Relaxed structures: YTiGe

One point defect at a time was put into YTiGe: Ti vacancy; Y vacancy; Y interstitial. The perfect cell has 24 atoms. Its lattice was held, and the atoms relaxed.

A neutral Ti vacancy in YTiGe (P4/nmm), 24-atom cell, relaxed in r2SCAN (VASP):
{"group": "I-4m2", "cell": {"a": 8.115, "c": 15.303}, "sites": [["Ge", "8i", 0, 0.2447, 0.8735], ["Ge", "8i", 0, 0.2462, 0.3682], ["Ti", "2c", 0, 0.5, 0.25], ["Ti", "4e", 0, 0, 0.2486], ["Ti", "8h", 0.2407, 0.2592, 0.75], ["Y", "8i", 0, 0.2547, 0.0792], ["Y", "8i", 0, 0.256, 0.5795]]}

A neutral Ti vacancy in YTiGe (P4/nmm), 24-atom cell, relaxed in PBEsol (VASP):
{"group": "I-4m2", "cell": {"a": 8.021, "c": 15.17}, "sites": [["Ge", "8i", 0, 0.2547, 0.6174], ["Ge", "8i", 0, 0.2555, 0.1242], ["Ti", "2b", 0, 0, 0.5], ["Ti", "4f", 0, 0.5, 0.0027], ["Ti", "8g", 0.2395, 0.2395, 0], ["Y", "8i", 0, 0.2442, 0.3283], ["Y", "8i", 0, 0.245, 0.8284]]}

A neutral Y vacancy in YTiGe (P4/nmm), 24-atom cell, relaxed in r2SCAN (VASP):
{"group": "I4mm", "cell": {"a": 8.115, "c": 15.303}, "sites": [["Ge", "2a", 0, 0, 0.1282], ["Ge", "2a", 0, 0, 0.6431], ["Ge", "4b", 0, 0.5, 0.1261], ["Ge", "8c", 0.2468, 0.2468, 0.8692], ["Ti", "8d", 0, 0.2444, 0.2535], ["Ti", "8d", 0, 0.2605, 0.749], ["Y", "2a", 0, 0, 0.9237], ["Y", "4b", 0, 0.5, 0.4197], ["Y", "8c", 0.248, 0.248, 0.5762]]}

A neutral Y interstitial in YTiGe (P4/nmm), 24-atom cell, relaxed in r2SCAN (VASP):
{"group": "I-4m2", "cell": {"a": 8.115, "c": 15.303}, "sites": [["Ge", "8i", 0, 0.2477, 0.121], ["Ge", "8i", 0, 0.2657, 0.6153], ["Ti", "2a", 0, 0, 0], ["Ti", "2b", 0, 0, 0.5], ["Ti", "4f", 0, 0.5, 0.0093], ["Ti", "8g", 0.2466, 0.2466, 0], ["Y", "2c", 0, 0.5, 0.25], ["Y", "8i", 0, 0.2113, 0.3373], ["Y", "8i", 0, 0.2465, 0.8264]]}

A neutral Y interstitial in YTiGe (P4/nmm), 24-atom cell, relaxed in PBEsol (VASP):
{"group": "I-4m2", "cell": {"a": 8.021, "c": 15.17}, "sites": [["Ge", "8i", 0, 0.2465, 0.1218], ["Ge", "8i", 0, 0.2679, 0.6145], ["Ti", "2a", 0, 0, 0], ["Ti", "2b", 0, 0, 0.5], ["Ti", "4f", 0, 0.5, 0.0104], ["Ti", "8g", 0.2455, 0.2455, 0], ["Y", "2c", 0, 0.5, 0.25], ["Y", "8i", 0, 0.2106, 0.3377], ["Y", "8i", 0, 0.2472, 0.8248]]}
